Ta3WMo2 (Cmmm)

The starting structure is that of TaMo (Cmmm), with 1/3 of the Mo replaced by W in one ordered arrangement.

The geometry is from r2SCAN (our DFT code, 500 eV cutoff) under symmetry constraints. Single-point runs followed with the hybrid HSE06 (our DFT code) and the hybrid HSEsol+SOC (our DFT code). Values from PBEsol (our DFT code) follow a separate relaxation.

Computing times, on virtual CPUs of a shared AMD EPYC server
Method | k-points | One run
r2SCAN (our DFT code) | 8×8×8 | 60 s on 1 CPU
r2SCAN (VASP) | 8×8×8 | not given
PBEsol (our DFT code) | 8×8×8 | 55 s on 1 CPU
v2-sregTM (VASP) | 8×8×8 | not given
r2SCAN+SOC (our DFT code) | 8×8×8 | 50 s on 2 CPUs
HSEsol+SOC (our DFT code) | 8×8×8 | 2.9 min on 16 CPUs
HSE06 (our DFT code) | 8×8×8 | 42 s on 6 CPUs
One run is the wall time to compute the 6-atom cell from scratch, at fixed geometry with those k-points, plus any analysis of its bands, orbitals and charges, which differs between methods.

HSE06 tends to make a metal's bands too wide and its moments too large, so a GGA is often nearer to measurement. HSEsol+SOC tends to make a metal's bands too wide and its moments too large, so a GGA is often nearer to measurement. HSEsol is HSE06's screened hybrid on PBEsol in place of PBE. The density of states is a broadened average over interpolated bands, and can be 20% or more from the value at the Fermi level itself.

data_Ta3WMo2
_symmetry_space_group_name_H-M 'Cmmm'
_symmetry_Int_Tables_number 65
_cell_length_a 4.642
_cell_length_b 9.652
_cell_length_c 4.475
_cell_angle_alpha 90
_cell_angle_beta 90
_cell_angle_gamma 90
loop_
_atom_site_label
_atom_site_fract_x
_atom_site_fract_y
_atom_site_fract_z
Mo1 0 0.3333 0
Ta1 0 0.167 0.5
Ta2 0 0.5 0.5
W1 0 0 0

Property | Method and value
Formation energy (eV/atom) | r2SCAN gives −0.089, PBEsol gives −0.092
Volume per atom (Å³) | r2SCAN gives 16.71, PBEsol gives 16.40
Bulk modulus (GPa) | PBEsol gives 249
Density of states at E_F (states/eV per atom) | r2SCAN gives 0.72, HSE06 gives 0.64, PBEsol gives 0.71, HSEsol+SOC gives 0.64
Shear modulus (GPa) | PBEsol gives 84
Debye temperature from elasticity (K) | PBEsol gives 307
Highest phonon at Γ (cm⁻¹) | PBEsol gives 228

It has no band gap in r2SCAN, and the states at the Fermi level are mainly Ta d and Mo d. It has none in HSEsol+SOC or HSE06 either.

At 0 K, PBEsol finds no imaginary vibration at the zone centre.